Relaxed structures: LaScO3

In LaScO3, every Sc atom was replaced by Fe or Y. Each began in the structure of LaScO3, and the atoms and the lattice relaxed within its symmetry.

LaFeO3 (P3m1), spin-polarized, unstable to distortion according to a learned potential, relaxed in PBE (Quantum ESPRESSO) (doubtful):
{"group": "P3m1", "cell": {"a": 3.694, "c": 6.068}, "sites": [["Fe", "1a", 0, 0, 0.6907], ["La", "1c", "2/3", "1/3", 0.1795], ["O", "1a", 0, 0, 0.3886], ["O", "1b", "1/3", "2/3", 0.0238], ["O", "1c", "2/3", "1/3", 0.7175]]}

LaFeO3 (P3m1), spin-polarized, unstable to distortion according to a learned potential, relaxed in LDA (CP2K) (doubtful: it relaxed to a cell whose proportions differ from the given one's by over 8%):
{"group": "P3m1", "cell": {"a": 3.66, "c": 5.507}, "sites": [["Fe", "1a", 0, 0, 0.7181], ["La", "1c", "2/3", "1/3", 0.1952], ["O", "1a", 0, 0, 0.3846], ["O", "1b", "1/3", "2/3", 0.9942], ["O", "1c", "2/3", "1/3", 0.7079]]}

LaYO3 (P3m1), held on the lattice of LaScO3, relaxed in PBE (Quantum ESPRESSO):
{"group": "P3m1", "cell": {"a": 3.712, "c": 5.955}, "sites": [["La", "1c", "2/3", "1/3", 0.2314], ["O", "1a", 0, 0, 0.3694], ["O", "1b", "1/3", "2/3", 0.9944], ["O", "1c", "2/3", "1/3", 0.6623], ["Y", "1a", 0, 0, 0.7425]]}

LaYO3 (P3m1), held on the lattice of LaScO3, relaxed in LDA (CP2K):
{"group": "P3m1", "cell": {"a": 3.662, "c": 5.707}, "sites": [["La", "1c", "2/3", "1/3", 0.2294], ["O", "1a", 0, 0, 0.3692], ["O", "1b", "1/3", "2/3", 0.9908], ["O", "1c", "2/3", "1/3", 0.6645], ["Y", "1a", 0, 0, 0.7462]]}
